Relaxed structures: Li2SnGeS4

One point defect at a time was put into Li2SnGeS4: S vacancy (site 1 of 3); Ge vacancy; Sn interstitial. The perfect cell has 32 atoms. Its lattice was held, and the atoms relaxed.

A neutral S vacancy (site 1 of 3) in Li2SnGeS4 (Cm), 32-atom cell, relaxed in HSE06:
31
Lattice="-0.5431 0 -9.0714 0 -9.169 0 -8.0506 4.5845 4.4718" pbc="T T T"
Sn -3.17 0 -6.963
S -0.907 -6.345 -6.893
Ge -2.267 -4.584 -6.88
S -0.907 -2.823 -6.893
S -3.262 -4.584 -4.944
Li -0.477 -6.818 -4.582
Li -5.058 -6.122 -4.606
Li -5.058 -3.047 -4.606
Li -8.396 -2.489 -4.637
Li -0.477 -2.351 -4.582
Li -8.396 2.489 -4.637
S -7.126 -4.584 -4.288
Ge -2.454 0 -2.503
Sn -6.793 0 -2.322
S -0.817 -7.436 -2.224
Ge -6.281 -4.584 -2.216
S -5.148 -2.698 -2.159
S -0.817 -1.733 -2.224
S -5.148 2.698 -2.159
Sn -1.653 -4.584 -2.043
S -7.914 -4.584 -0.691
S -3.361 0 -0.36
Li -4.08 -6.818 -0.046
Li -4.08 -2.351 -0.046
S -2.988 -4.584 0.361
S -7.37 0 0.355
Sn -6.924 -4.584 1.723
Ge -6.02 0 2.123
S -4.68 -1.761 2.312
S -4.68 1.761 2.312
S -7.406 0 3.836

A neutral S vacancy (site 1 of 3) in Li2SnGeS4 (Cm), 32-atom cell, relaxed in PBEsol:
31
Lattice="-0.4108 0 -9.1392 0 -9.1527 0 -7.6044 4.5764 4.5963" pbc="T T T"
S -0.779 -6.373 -6.956
S -0.779 -2.78 -6.956
Sn -2.65 0 -6.988
Ge -2.111 -4.576 -6.926
S -3.023 -4.576 -4.928
Li -0.403 -6.796 -4.618
Li -4.75 -6.162 -4.611
Li -4.75 -2.991 -4.611
Li -0.403 -2.357 -4.618
S -6.797 -4.576 -4.196
Ge -2.387 0 -2.498
S -0.776 -7.395 -2.305
S -0.776 -1.758 -2.305
S -4.614 -6.46 -2.197
Ge -5.793 -4.576 -2.182
S -4.614 -2.693 -2.197
Sn -6.215 0 -2.229
Sn -1.777 -4.576 -2.14
S -7.304 -4.576 -0.544
S -3.129 0 -0.287
Li -3.846 -6.854 0.047
Li -3.846 -2.298 0.047
S -2.998 -4.576 0.408
S -6.962 0 0.44
Sn -6.364 -4.576 1.936
Ge -5.663 0 2.262
S -4.341 -1.79 2.408
S -4.341 1.79 2.408
S -7.013 0 4.009
Li -7.537 -2.415 4.511
Li -7.537 2.415 4.511

A neutral S vacancy (site 1 of 3) in Li2SnGeS4 (Cm), 32-atom cell, relaxed in r2SCAN:
31
Lattice="-0.5381 0 -9.065 0 -9.194 0 -8.0555 4.597 4.4733" pbc="T T T"
S -0.9 -6.363 -6.895
Ge -2.257 -4.597 -6.877
S -0.9 -2.831 -6.895
Sn -3.157 0 -6.949
S -3.258 -4.597 -4.944
Li -0.484 -6.827 -4.579
Li -5.055 -6.146 -4.594
Li -5.055 -3.048 -4.594
Li -8.394 -2.497 -4.636
Li -0.484 -2.367 -4.579
Li -8.394 2.497 -4.636
S -7.125 -4.597 -4.286
Ge -2.468 0 -2.506
Sn -6.773 0 -2.319
S -0.829 -7.455 -2.225
Ge -6.278 -4.597 -2.211
S -0.829 -1.739 -2.225
S -5.143 -2.708 -2.143
S -5.143 2.708 -2.143
Sn -1.673 -4.597 -2.032
S -7.922 -4.597 -0.696
S -3.361 0 -0.361
Li -4.075 -6.837 -0.029
Li -4.075 -2.357 -0.029
S -7.354 0 0.342
S -2.995 -4.597 0.36
Sn -6.935 -4.597 1.717
Ge -6.019 0 2.125
S -4.678 -1.765 2.327
S -4.678 1.765 2.327
S -7.417 0 3.829

A neutral Ge vacancy in Li2SnGeS4 (Cm), 32-atom cell, relaxed in HSE06:
31
Lattice="-0.5431 0 -9.0714 0 -9.169 0 -8.0506 4.5845 4.4718" pbc="T T T"
S -1.475 -6.511 -6.964
Ge -2.489 -4.584 -7.007
S -1.475 -2.658 -6.964
Sn -3.315 0 -6.886
S -3.943 -4.584 -5.28
Li -0.38 -6.817 -4.805
Li -0.38 -2.352 -4.805
S -7.55 -4.584 -4.225
S -4.463 0 -4.006
Li -3.744 -6.796 -3.924
Li -3.744 -2.373 -3.924
S -1.595 -6.748 -2.691
S -1.595 -2.421 -2.691
Ge -6.58 -4.584 -2.123
S -5.272 -2.76 -2.104
S -5.272 2.76 -2.104
Sn -1.592 -4.584 -1.85
Sn -5.217 0 -1.777
S -7.995 -4.584 -0.509
S -3.154 0 -0.473
Li -3.931 -6.821 -0.142
Li -3.931 -2.348 -0.142
S -7.152 0 -0.146
S -3.15 -4.584 0.138
Ge -6.108 0 1.875
S -4.857 -1.801 2.074
S -4.857 1.801 2.074
Sn -5.667 -4.584 2.599
S -7.411 0 3.716
Li -8.03 -2.382 4.427
Li -8.03 2.382 4.427

A neutral Ge vacancy in Li2SnGeS4 (Cm), 32-atom cell, relaxed in PBEsol:
31
Lattice="-0.4108 0 -9.1392 0 -9.1527 0 -7.6044 4.5764 4.5963" pbc="T T T"
S -1.187 -6.507 -7.052
Ge -2.228 -4.576 -7.058
S -1.187 -2.646 -7.052
Sn -2.712 0 -6.789
S -3.627 -4.576 -5.276
Li -0.235 -6.764 -4.807
Li -0.235 -2.389 -4.807
S -7.192 -4.576 -4.22
Li -3.56 -6.786 -4.038
Li -3.56 -2.366 -4.038
S -4.116 0 -4.034
S -1.45 -6.766 -2.675
S -1.45 -2.387 -2.675
Ge -6.234 -4.576 -2.124
S -4.907 -2.762 -2.064
S -4.907 2.762 -2.064
Sn -1.546 -4.576 -1.838
Sn -4.826 0 -1.759
S -7.665 -4.576 -0.476
S -2.796 0 -0.364
Li -0.171 -6.99 -0.249
Li -0.171 -2.163 -0.249
Li -3.689 -6.869 0.014
Li -3.689 -2.284 0.014
S -6.723 0 -0.008
S -3.093 -4.576 0.195
Ge -5.702 0 2.053
S -4.497 -1.848 2.257
S -4.497 1.848 2.257
Sn -5.468 -4.576 2.617
S -6.973 0 3.934

A neutral Ge vacancy in Li2SnGeS4 (Cm), 32-atom cell, relaxed in r2SCAN:
31
Lattice="-0.5381 0 -9.065 0 -9.194 0 -8.0555 4.597 4.4733" pbc="T T T"
Ge -2.499 -4.597 -6.983
S -1.497 -6.534 -6.943
S -1.497 -2.66 -6.943
Sn -3.42 0 -6.759
S -3.952 -4.597 -5.251
Li -0.341 -6.824 -4.793
Li -0.341 -2.37 -4.793
S -7.603 -4.597 -4.244
S -4.085 0 -4.057
Li -3.643 -6.767 -3.943
Li -3.643 -2.427 -3.943
S -1.535 -6.77 -2.624
S -1.535 -2.424 -2.624
Ge -6.585 -4.597 -2.172
S -5.265 -2.761 -2.172
S -5.265 2.761 -2.172
Sn -5.193 0 -1.871
Sn -1.561 -4.597 -1.781
S -7.953 -4.597 -0.518
S -3.188 0 -0.426
Li -0.138 -7.041 -0.127
Li -3.981 -6.852 -0.137
Li -3.981 -2.342 -0.137
Li -0.138 -2.153 -0.127
S -7.171 0 -0.142
S -3.185 -4.597 0.153
Ge -6.165 0 1.889
S -4.907 -1.809 2.094
S -4.907 1.809 2.094
Sn -5.691 -4.597 2.607
S -7.388 0 3.797

A neutral Sn interstitial in Li2SnGeS4 (Cm), 32-atom cell, relaxed in HSE06:
33
Lattice="-0.5431 0 -9.0714 0 -9.169 0 -8.0506 4.5845 4.4718" pbc="T T T"
Ge -2.706 -4.671 -6.893
S -1.341 -6.419 -6.782
S -1.47 -2.841 -6.795
Sn -2.108 0.03 -6.769
S -4.287 -4.553 -5.325
Li -4.541 2.163 -4.776
Li -8.564 -2.218 -4.563
Li -4.375 -2.213 -4.64
Li -8.423 2.363 -4.462
S -7.57 -4.52 -4.365
S -3.327 0.013 -4.369
Sn -2.476 -5.541 -3.324
S -0.553 -1.57 -2.578
Ge -6.336 -4.538 -2.536
Ge -2.084 0.004 -2.516
S -4.994 -6.324 -2.397
S -5.041 -2.761 -2.238
Sn -5.931 -0.205 -2.159
S -0.938 -7.325 -2.142
Sn -1.941 -3.486 -1.349
S -7.848 -4.655 -0.918
S -3.612 -0.106 -0.867
Li -8.285 2.116 -0.306
Li -8.28 -2.352 -0.15
Li -4.129 2.124 -0.1
Li -4.022 -2.333 0.124
S -7.306 -0.116 0.142
S -3.52 -4.847 0.452
Sn -5.863 -4.557 2.139
Ge -6.19 -0.012 2.088
S -4.966 1.804 2.122
S -4.927 -1.797 2.302
S -7.592 0.088 3.813

A neutral Sn interstitial in Li2SnGeS4 (Cm), 32-atom cell, relaxed in PBEsol:
33
Lattice="-0.4108 0 -9.1392 0 -9.1527 0 -7.6044 4.5764 4.5963" pbc="T T T"
Ge -2.435 -4.618 -6.931
S -1.205 -2.765 -6.909
S -1.112 -6.401 -6.846
Sn -2.106 -0.031 -6.807
S -3.929 -4.513 -5.271
Li -4.272 2.177 -4.786
Li -4.086 -2.223 -4.56
Li -8.003 -2.189 -4.495
Li -7.859 2.394 -4.501
S -7.196 -4.476 -4.281
S -3.193 0.01 -4.295
Sn -2.196 -5.572 -3.392
S -0.405 -1.652 -2.568
Ge -5.954 -4.562 -2.454
Ge -1.898 -0.018 -2.47
S -4.688 -6.411 -2.408
S -0.634 -7.372 -2.191
S -4.683 -2.742 -2.211
Sn -5.717 -0.176 -2.143
Sn -1.865 -3.546 -1.355
S -3.331 -0.099 -0.751
S -7.349 -4.672 -0.738
Li -7.727 2.135 -0.209
Li -7.72 -2.404 -0.091
Li -3.853 2.15 -0.144
Li -3.85 -2.317 0.118
S -6.977 -0.129 0.295
S -3.414 -4.783 0.484
S -4.591 1.858 2.111
Sn -5.688 -4.486 2.219
Ge -5.766 0.006 2.193
S -4.493 -1.789 2.345
S -7.019 0.083 4.037

A neutral Sn interstitial in Li2SnGeS4 (Cm), 32-atom cell, relaxed in r2SCAN:
33
Lattice="-0.5381 0 -9.065 0 -9.194 0 -8.0555 4.597 4.4733" pbc="T T T"
Ge -2.694 -4.683 -6.891
S -1.335 -6.438 -6.773
S -1.468 -2.844 -6.787
Sn -2.112 0.03 -6.766
S -4.28 -4.569 -5.321
Li -4.552 2.156 -4.766
Li -8.551 -2.221 -4.552
Li -4.358 -2.226 -4.624
Li -8.433 2.381 -4.47
S -7.564 -4.526 -4.375
S -3.32 0.005 -4.368
Sn -2.492 -5.568 -3.326
S -0.539 -1.567 -2.562
Ge -6.344 -4.55 -2.532
Ge -2.077 0.004 -2.507
S -5.006 -6.343 -2.387
S -5.052 -2.77 -2.225
Sn -5.945 -0.216 -2.16
S -0.941 -7.341 -2.132
Sn -1.944 -3.499 -1.362
S -7.86 -4.67 -0.916
S -3.617 -0.107 -0.861
Li -8.268 2.123 -0.298
Li -8.271 -2.363 -0.131
Li -4.124 2.128 -0.102
Li -4.022 -2.341 0.128
S -7.311 -0.118 0.144
S -3.505 -4.861 0.44
Sn -5.859 -4.557 2.136
Ge -6.193 -0.008 2.093
S -4.979 1.817 2.12
S -4.931 -1.796 2.314
S -7.603 0.093 3.816
